Orthorhombic Sc3Sb2Se from first principles

The starting structure is a calculated one from the Alexandria database (agm005645815).

How was it computed?
Our DFT code relaxed the cell in r2SCAN, with our DFT code's soft PAW datasets, plane waves to 500 eV, Gaussian smearing of 0.1 eV. A copy was also relaxed with the hybrid HSE06 (our DFT code), PBEsol (our DFT code) and the hybrid HSE12s+SOC (our DFT code).

Computing times, on virtual CPUs of a shared AMD EPYC server
Method | k-points | One run
r2SCAN (our DFT code) | 9×9×9 | 68 s on 1 CPU
r2SCAN (VASP) | 9×9×9 | not given
PBEsol (our DFT code) | 9×9×9 | 39 s on 1 CPU
r2SCAN+SOC (our DFT code) | 9×9×9 | 62 s on 2 CPUs
HSE06 (our DFT code) | 7×7×7 | 35 s on 6 CPUs
HSE12s+SOC (our DFT code) | 7×7×7 | 3 min on 16 CPUs
One run is the wall time to compute the 6-atom cell from scratch, at fixed geometry with those k-points, plus any analysis of its bands, orbitals and charges, which differs between methods.

HSE06 tends to make a metal's bands too wide and its moments too large, so a GGA is often nearer to measurement. HSE12s+SOC tends to make a metal's bands too wide and its moments too large, so a GGA is often nearer to measurement. HSE12s is a refit of the screened hybrid HSE06, with more exact exchange of half the range. The density of states is a broadened average over interpolated bands, and can be 20% or more from the value at the Fermi level itself.

What does the calculation predict?
Formation energy (eV/atom): r2SCAN gives −1.367, HSE06 gives −1.348, PBEsol gives −1.219
Volume per atom (Å³): r2SCAN gives 23.77, HSE06 gives 23.53, PBEsol gives 22.85, HSE12s+SOC gives 23.56
Bulk modulus (GPa): r2SCAN gives 74, HSE06 gives 77, PBEsol gives 77
Density of states at E_F (states/eV per atom): r2SCAN gives 0.37, HSE06 gives 0.28, PBEsol gives 0.37, HSE12s+SOC gives 0.28
Shear modulus (GPa): r2SCAN gives 46, HSE06 gives 47, PBEsol gives 44
Debye temperature from elasticity (K): r2SCAN gives 339, HSE06 gives 340, PBEsol gives 328
Highest phonon at Γ (cm⁻¹): HSE06 gives 250, PBEsol gives 249

It has no band gap in r2SCAN, and the states at the Fermi level are mainly Sc d. It has none in HSE06 or HSE12s+SOC either.

What is known of its stability?
At 0 K, PBEsol finds no imaginary vibration at the zone centre.

Where are the atoms?
The crystal is orthorhombic (Immm). Its primitive cell in extended XYZ format, in Å:
6
Lattice="-4.049 0 0 0 5.7729 0 2.0245 -2.8865 -6.1027" pbc="T T T"
Sc 0 0 0
Sc -2.025 2.886 -1.947
Sc 0 0 -4.156
Se 0 2.886 0
Sb 0 2.886 -4.04
Sb -2.025 0 -2.063